Relaxed structures: WGeSi

The outermost plane of Ge on both faces of a (001) film of WGeSi was replaced by Ti, Pd or Ta. The film has 12 atoms in its cell. They relaxed, at the in-plane lattice that an earlier step gave it.

A (001) film of WGeSi, about 12 Å thick ({101} on the underlying tetragonal axes), relaxed in PBEsol (GPAW):
12
Lattice="4.6149 0.0002 0 -1.1488 3.0467 0 0 0 24.0226" pbc="T T F"
Ge 3.955 1.491 6.524
W 1.674 2.371 7.616
Si 0.561 0.211 8.468
Si 2.867 1.081 9.437
W 0.58 1.959 10.478
Ge 2.904 2.835 11.465
Ge 1.728 0.652 12.557
W -0.563 1.528 13.545
Si 1.765 2.405 14.586
Si 0.605 0.228 15.555
W 2.958 1.115 16.407
Ge 0.676 1.995 17.499

A (001) film of WGeSi, about 12 Å thick ({101} on the underlying tetragonal axes), with Ti for the outermost Ge, relaxed in PBEsol (GPAW):
12
Lattice="4.6149 0.0002 0 -1.1488 3.0467 0 0 0 23.9757" pbc="T T F"
Ti 3.904 1.472 6.389
W 1.699 2.381 7.573
Si 0.552 0.208 8.404
Si 2.883 1.087 9.414
W 0.571 1.955 10.45
Ge 2.904 2.835 11.455
Ge 1.728 0.652 12.521
W -0.555 1.531 13.525
Si 1.749 2.399 14.561
Si 0.613 0.231 15.572
W 2.933 1.106 16.403
Ti 0.728 2.014 17.587

A (001) film of WGeSi, about 12 Å thick ({101} on the underlying tetragonal axes), with Pd for the outermost Ge, relaxed in PBEsol (GPAW):
12
Lattice="4.6149 0.0002 0 -1.1488 3.0467 0 0 0 23.9757" pbc="T T F"
Pd 3.936 1.484 6.436
W 1.673 2.371 7.653
Si 0.482 0.182 8.415
Si 2.86 1.079 9.451
W 0.569 1.955 10.441
Ge 2.906 2.836 11.454
Ge 1.726 0.651 12.521
W -0.552 1.532 13.535
Si 1.771 2.408 14.525
Si 0.684 0.258 15.561
W 2.959 1.116 16.323
Pd 0.696 2.002 17.54

A (001) film of WGeSi, about 12 Å thick ({101} on the underlying tetragonal axes), with Ta for the outermost Ge, relaxed in PBEsol (GPAW):
12
Lattice="4.6149 0.0002 0 -1.1488 3.0467 0 0 0 23.9757" pbc="T T F"
Ta 3.961 1.493 6.337
W 1.76 2.403 7.511
Si 0.589 0.222 8.428
Si 2.895 1.092 9.421
W 0.587 1.961 10.428
Ge 2.914 2.839 11.458
Ge 1.718 0.648 12.518
W -0.571 1.525 13.548
Si 1.737 2.395 14.555
Si 0.577 0.217 15.547
W 2.872 1.083 16.465
Ta 0.671 1.993 17.639
